Relaxed structures: SrCa2Cu3O6

In SrCa2Cu3O6, every Cu atom was replaced by Ni or Pd. Each began in the structure of SrCa2Cu3O6, and the atoms and the lattice relaxed within its symmetry.

SrCa2Pd3O6 (P2/m), held on the lattice of SrCa2Cu3O6, relaxed in PBE:
{"group": "P2/m", "cell": {"a": 5.516, "b": 3.297, "c": 8.722, "beta": 108.43}, "sites": [["Ca", "2n", 0.3312, 0.5, 0.6631], ["O", "1c", 0, 0, 0.5], ["O", "1g", 0.5, 0, 0.5], ["O", "2m", 0.1755, 0, 0.824], ["O", "2m", 0.3543, 0, 0.1773], ["Pd", "1d", 0.5, 0, 0], ["Pd", "2m", 0.1667, 0, 0.333], ["Sr", "1b", 0, 0.5, 0]]}
